Relaxed structures: TiNBr

Biaxial strain was applied to TiNBr in the (001) plane. Positive strain is tensile. The atoms and the rest of the lattice relaxed, so that the only stress is the imposed one.

TiNBr (Pmmn), relaxed in PBE+D3(BJ) (VASP):
{"group": "Pmmn", "origin": 2, "cell": {"a": 3.347, "b": 3.925, "c": 8.265}, "sites": [["Br", "2a", 0.25, 0.25, 0.6696], ["N", "2a", 0.25, 0.25, 0.0435], ["Ti", "2b", 0.25, 0.75, 0.0904]]}

TiNBr (Pmmn), relaxed in r2SCAN+rVV10 (VASP):
{"group": "Pmmn", "origin": 2, "cell": {"a": 3.356, "b": 3.921, "c": 8.32}, "sites": [["Br", "2a", 0.25, 0.25, 0.6711], ["N", "2a", 0.25, 0.25, 0.0417], ["Ti", "2b", 0.25, 0.75, 0.0907]]}

TiNBr (Pmmn), relaxed in LDA (SIESTA):
{"group": "Pmmn", "origin": 2, "cell": {"a": 3.313, "b": 3.888, "c": 7.907}, "sites": [["Br", "2a", 0.25, 0.25, 0.6596], ["N", "2a", 0.25, 0.25, 0.0456], ["Ti", "2b", 0.25, 0.75, 0.093]]}

TiNBr (Pmmn), -1.5% biaxial strain in the (001) plane, relaxed in PBE+D3(BJ) (VASP):
{"group": "Pmmn", "origin": 2, "cell": {"a": 3.297, "b": 3.866, "c": 8.364}, "sites": [["Br", "2a", 0.25, 0.25, 0.6697], ["N", "2a", 0.25, 0.25, 0.0431], ["Ti", "2b", 0.25, 0.75, 0.0925]]}

TiNBr (Pmmn), -1.5% biaxial strain in the (001) plane, relaxed in LDA (SIESTA):
{"group": "Pmmn", "origin": 2, "cell": {"a": 3.263, "b": 3.83, "c": 8.014}, "sites": [["Br", "2a", 0.25, 0.25, 0.6599], ["N", "2a", 0.25, 0.25, 0.0452], ["Ti", "2b", 0.25, 0.75, 0.0951]]}

TiNBr (Pmmn), -0.75% biaxial strain in the (001) plane, relaxed in PBE+D3(BJ) (VASP):
{"group": "Pmmn", "origin": 2, "cell": {"a": 3.322, "b": 3.896, "c": 8.315}, "sites": [["Br", "2a", 0.25, 0.25, 0.6696], ["N", "2a", 0.25, 0.25, 0.0433], ["Ti", "2b", 0.25, 0.75, 0.0914]]}

TiNBr (Pmmn), -0.75% biaxial strain in the (001) plane, relaxed in LDA (SIESTA):
{"group": "Pmmn", "origin": 2, "cell": {"a": 3.288, "b": 3.859, "c": 7.958}, "sites": [["Br", "2a", 0.25, 0.25, 0.6597], ["N", "2a", 0.25, 0.25, 0.0454], ["Ti", "2b", 0.25, 0.75, 0.0941]]}

TiNBr (Pmmn), +0.75% biaxial strain in the (001) plane, relaxed in PBE+D3(BJ) (VASP):
{"group": "Pmmn", "origin": 2, "cell": {"a": 3.372, "b": 3.954, "c": 8.217}, "sites": [["Br", "2a", 0.25, 0.25, 0.6695], ["N", "2a", 0.25, 0.25, 0.0436], ["Ti", "2b", 0.25, 0.75, 0.0894]]}

TiNBr (Pmmn), +0.75% biaxial strain in the (001) plane, relaxed in LDA (SIESTA):
{"group": "Pmmn", "origin": 2, "cell": {"a": 3.338, "b": 3.917, "c": 7.858}, "sites": [["Br", "2a", 0.25, 0.25, 0.6595], ["N", "2a", 0.25, 0.25, 0.0457], ["Ti", "2b", 0.25, 0.75, 0.0919]]}

TiNBr (Pmmn), +1.5% biaxial strain in the (001) plane, relaxed in PBE+D3(BJ) (VASP):
{"group": "Pmmn", "origin": 2, "cell": {"a": 3.397, "b": 3.984, "c": 8.168}, "sites": [["Br", "2a", 0.25, 0.25, 0.6693], ["N", "2a", 0.25, 0.25, 0.0436], ["Ti", "2b", 0.25, 0.75, 0.0883]]}

TiNBr (Pmmn), +1.5% biaxial strain in the (001) plane, relaxed in r2SCAN+rVV10 (VASP):
{"group": "Pmmn", "origin": 2, "cell": {"a": 3.407, "b": 3.98, "c": 8.224}, "sites": [["Br", "2a", 0.25, 0.25, 0.6709], ["N", "2a", 0.25, 0.25, 0.0418], ["Ti", "2b", 0.25, 0.75, 0.0888]]}

TiNBr (Pmmn), +1.5% biaxial strain in the (001) plane, relaxed in LDA (SIESTA):
{"group": "Pmmn", "origin": 2, "cell": {"a": 3.363, "b": 3.946, "c": 7.801}, "sites": [["Br", "2a", 0.25, 0.25, 0.659], ["N", "2a", 0.25, 0.25, 0.0458], ["Ti", "2b", 0.25, 0.75, 0.0908]]}

TiNBr (Pmmn), +1.5% biaxial strain in the (001) plane, other dimensions held, relaxed in PBE+D3(BJ) (VASP):
{"group": "Pmmn", "origin": 2, "cell": {"a": 3.397, "b": 3.984, "c": 8.265}, "sites": [["Br", "2a", 0.25, 0.25, 0.6726], ["N", "2a", 0.25, 0.25, 0.0429], ["Ti", "2b", 0.25, 0.75, 0.0875]]}

TiNBr (Pmmn), +1.5% biaxial strain in the (001) plane, other dimensions held, relaxed in LDA (SIESTA):
{"group": "Pmmn", "origin": 2, "cell": {"a": 3.363, "b": 3.946, "c": 7.906}, "sites": [["Br", "2a", 0.25, 0.25, 0.6626], ["N", "2a", 0.25, 0.25, 0.0449], ["Ti", "2b", 0.25, 0.75, 0.0901]]}
